BaPdHgIn (R3m)

BaPdHgIn was derived from BaAuZnIn (R3m) by replacing Au by Pd, then replacing Zn by Hg.

Method
We optimised the atoms and lattice with plane-wave r2SCAN, keeping the symmetry. For comparison we relaxed it with the hybrid HSE06, PBEsol and the machine-learned potential PET-MAD-S 1.6.

Computing times, on virtual CPUs of a shared AMD EPYC server
Method | k-points | One run
r2SCAN | 11×11×11 | 2.1 min on 1 CPU
PBEsol | 11×11×11 | 66 s on 1 CPU
r2SCAN+SOC | 11×11×11 | 2.1 min on 2 CPUs
HSEsol | 9×9×9 | 95 s on 8 CPUs
HSE06 | 9×9×9 | 65 s on 8 CPUs
PET-MAD-S 1.6 | n/a | under 1 s on 1 CPU
One run is the wall time to compute the 4-atom cell from scratch, at fixed geometry with those k-points, plus any analysis of its bands, orbitals and charges, which differs between methods.

The Fermi velocity is from interpolated bands, which at times puts it 10 to 20% too low. HSE06 tends to make a metal's bands too wide and its moments too large, so a GGA is often nearer to measurement. The density of states is a broadened average over interpolated bands, and can be 20% or more from the value at the Fermi level itself.

Structure
The crystal is trigonal (R3m). Its primitive cell in POSCAR format:
BaPdHgIn
1.0
4.7795 0 0
-2.3898 -4.1392 0
0 2.7594 -5.8619
Hg In Ba Pd
1 1 1 1
Direct
0.54 0.0801 0.6201
0.803 0.606 0.409
0.0016 0.0032 0.0047
0.1896 0.3792 0.5688

Properties
Property | r2SCAN | HSE06 | PBEsol | PET-MAD-S 1.6
Formation energy (eV/atom) | −0.524 | −0.561 | −0.470 | −0.516
Volume per atom (Å³) | 28.99 | 29.26 | 27.83 | 28.86
Bulk modulus (GPa) | n/a | n/a | n/a | 48
Density of states at E_F (states/eV per atom) | 0.55 | 0.48 | 0.59 | n/a
Shear modulus (GPa) | n/a | n/a | n/a | 15
Debye temperature from elasticity (K) | n/a | n/a | n/a | 149
Highest phonon at Γ (cm⁻¹) | 137 | 134 | 143 | 140
Mean Fermi velocity (10⁵ m/s) | 5.0 | 5.7 | 4.7 | n/a

It has no band gap in r2SCAN. It has none in HSEsol or HSE06 either.

Stability
At 0 K, r2SCAN finds no imaginary vibration at the zone centre.